Relaxed structures: Fe2Sb3

Biaxial strain was applied to Fe2Sb3 in the (0001) plane. Positive strain is tensile. The atoms and the rest of the lattice relaxed, so that the only stress is the imposed one.

Fe2Sb3 (R-3c), spin-polarized, relaxed in rVV10 (our DFT code) (doubtful):
{"group": "R-3c", "cell": {"a": 6.538, "c": 16.404}, "sites": [["Fe", "12c", 0, 0, 0.1696], ["Sb", "18e", 0, 0.3466, 0.75]]}

Fe2Sb3 (R-3c), spin-polarized, relaxed in r2SCAN+rVV10 (our DFT code) (doubtful):
{"group": "R-3c", "cell": {"a": 6.658, "c": 16.109}, "sites": [["Fe", "12c", 0, 0, 0.1732], ["Sb", "18e", 0, 0.3508, 0.75]]}

Fe2Sb3 (R-3c), spin-polarized, relaxed in HSE06 (our DFT code) (doubtful):
{"group": "R-3c", "cell": {"a": 6.882, "c": 16.239}, "sites": [["Fe", "12c", 0, 0, 0.1713], ["Sb", "18e", 0, 0.3455, 0.75]]}

Fe2Sb3 (R-3c), -1.5% biaxial strain in the (0001) plane, spin-polarized, relaxed in PBEsol (VASP):
{"group": "R-3c", "cell": {"a": 6.265, "c": 16.318}, "sites": [["Fe", "12c", 0, 0, 0.1701], ["Sb", "18e", 0, 0.3477, 0.25]]}

Fe2Sb3 (R-3c), -1.5% biaxial strain in the (0001) plane, spin-polarized, relaxed in rVV10 (our DFT code) (doubtful):
{"group": "R-3c", "cell": {"a": 6.44, "c": 16.69}, "sites": [["Fe", "12c", 0, 0, 0.1698], ["Sb", "18e", 0, 0.3473, 0.25]]}

Fe2Sb3 (R-3c), -1.5% biaxial strain in the (0001) plane, spin-polarized, relaxed in r2SCAN+rVV10 (our DFT code) (doubtful):
{"group": "R-3c", "cell": {"a": 6.558, "c": 16.278}, "sites": [["Fe", "12c", 0, 0, 0.1738], ["Sb", "18e", 0, 0.353, 0.25]]}

Fe2Sb3 (R-3c), -1.5% biaxial strain in the (0001) plane, spin-polarized, relaxed in HSE06 (our DFT code) (doubtful):
{"group": "R-3c", "cell": {"a": 6.77, "c": 16.478}, "sites": [["Fe", "12c", 0, 0, 0.1728], ["Sb", "18e", 0, 0.3491, 0.75]]}

Fe2Sb3 (R-3c), -0.75% biaxial strain in the (0001) plane, spin-polarized, relaxed in PBEsol (VASP):
{"group": "R-3c", "cell": {"a": 6.313, "c": 16.179}, "sites": [["Fe", "12c", 0, 0, 0.17], ["Sb", "18e", 0, 0.3473, 0.25]]}

Fe2Sb3 (R-3c), -0.75% biaxial strain in the (0001) plane, spin-polarized, relaxed in rVV10 (our DFT code) (doubtful):
{"group": "R-3c", "cell": {"a": 6.489, "c": 16.542}, "sites": [["Fe", "12c", 0, 0, 0.1697], ["Sb", "18e", 0, 0.3469, 0.75]]}

Fe2Sb3 (R-3c), -0.75% biaxial strain in the (0001) plane, spin-polarized, relaxed in r2SCAN+rVV10 (our DFT code) (doubtful):
{"group": "R-3c", "cell": {"a": 6.608, "c": 16.193}, "sites": [["Fe", "12c", 0, 0, 0.1735], ["Sb", "18e", 0, 0.3519, 0.25]]}

Fe2Sb3 (R-3c), -0.75% biaxial strain in the (0001) plane, spin-polarized, relaxed in HSE06 (our DFT code) (doubtful):
{"group": "R-3c", "cell": {"a": 6.822, "c": 16.362}, "sites": [["Fe", "12c", 0, 0, 0.1721], ["Sb", "18e", 0, 0.3474, 0.75]]}

Fe2Sb3 (R-3c), +0.75% biaxial strain in the (0001) plane, spin-polarized, relaxed in PBEsol (VASP) (doubtful):
{"group": "R-3c", "cell": {"a": 6.408, "c": 15.907}, "sites": [["Fe", "12c", 0, 0, 0.1697], ["Sb", "18e", 0, 0.3466, 0.25]]}

Fe2Sb3 (R-3c), +0.75% biaxial strain in the (0001) plane, spin-polarized, relaxed in rVV10 (our DFT code) (doubtful):
{"group": "R-3c", "cell": {"a": 6.588, "c": 16.268}, "sites": [["Fe", "12c", 0, 0, 0.1696], ["Sb", "18e", 0, 0.3463, 0.25]]}

Fe2Sb3 (R-3c), +0.75% biaxial strain in the (0001) plane, spin-polarized, relaxed in r2SCAN+rVV10 (our DFT code) (doubtful):
{"group": "R-3c", "cell": {"a": 6.708, "c": 16.02}, "sites": [["Fe", "12c", 0, 0, 0.1728], ["Sb", "18e", 0, 0.3497, 0.75]]}

Fe2Sb3 (R-3c), +0.75% biaxial strain in the (0001) plane, spin-polarized, relaxed in HSE06 (our DFT code) (doubtful):
{"group": "R-3c", "cell": {"a": 6.925, "c": 16.156}, "sites": [["Fe", "12c", 0, 0, 0.1708], ["Sb", "18e", 0, 0.3443, 0.75]]}

Fe2Sb3 (R-3c), +1.5% biaxial strain in the (0001) plane, spin-polarized, relaxed in PBEsol (VASP) (doubtful):
{"group": "R-3c", "cell": {"a": 6.456, "c": 15.772}, "sites": [["Fe", "12c", 0, 0, 0.1697], ["Sb", "18e", 0, 0.3463, 0.75]]}

Fe2Sb3 (R-3c), +1.5% biaxial strain in the (0001) plane, spin-polarized, relaxed in rVV10 (our DFT code) (doubtful):
{"group": "R-3c", "cell": {"a": 6.637, "c": 16.136}, "sites": [["Fe", "12c", 0, 0, 0.1696], ["Sb", "18e", 0, 0.346, 0.75]]}

Fe2Sb3 (R-3c), +1.5% biaxial strain in the (0001) plane, spin-polarized, relaxed in r2SCAN+rVV10 (our DFT code) (doubtful):
{"group": "R-3c", "cell": {"a": 6.758, "c": 15.931}, "sites": [["Fe", "12c", 0, 0, 0.1723], ["Sb", "18e", 0, 0.3485, 0.75]]}

Fe2Sb3 (R-3c), +1.5% biaxial strain in the (0001) plane, spin-polarized, relaxed in HSE06 (our DFT code) (doubtful):
{"group": "R-3c", "cell": {"a": 6.976, "c": 16.058}, "sites": [["Fe", "12c", 0, 0, 0.1702], ["Sb", "18e", 0, 0.3428, 0.75]]}

Fe2Sb3 (R-3c), +1.5% biaxial strain in the (0001) plane, other dimensions held, spin-polarized, relaxed in PBEsol (VASP):
{"group": "R-3c", "cell": {"a": 6.456, "c": 16.042}, "sites": [["Fe", "12c", 0, 0, 0.1696], ["Sb", "18e", 0, 0.3457, 0.25]]}

Fe2Sb3 (R-3c), +1.5% biaxial strain in the (0001) plane, other dimensions held, spin-polarized, relaxed in rVV10 (our DFT code) (doubtful):
{"group": "R-3c", "cell": {"a": 6.637, "c": 16.404}, "sites": [["Fe", "12c", 0, 0, 0.1697], ["Sb", "18e", 0, 0.3457, 0.25]]}

Fe2Sb3 (R-3c), +1.5% biaxial strain in the (0001) plane, other dimensions held, spin-polarized, relaxed in r2SCAN+rVV10 (our DFT code) (doubtful):
{"group": "R-3c", "cell": {"a": 6.758, "c": 16.106}, "sites": [["Fe", "12c", 0, 0, 0.1727], ["Sb", "18e", 0, 0.3486, 0.75]]}

Fe2Sb3 (R-3c), +1.5% biaxial strain in the (0001) plane, other dimensions held, spin-polarized, relaxed in HSE06 (our DFT code) (doubtful):
{"group": "R-3c", "cell": {"a": 6.976, "c": 16.267}, "sites": [["Fe", "12c", 0, 0, 0.1708], ["Sb", "18e", 0, 0.3434, 0.75]]}
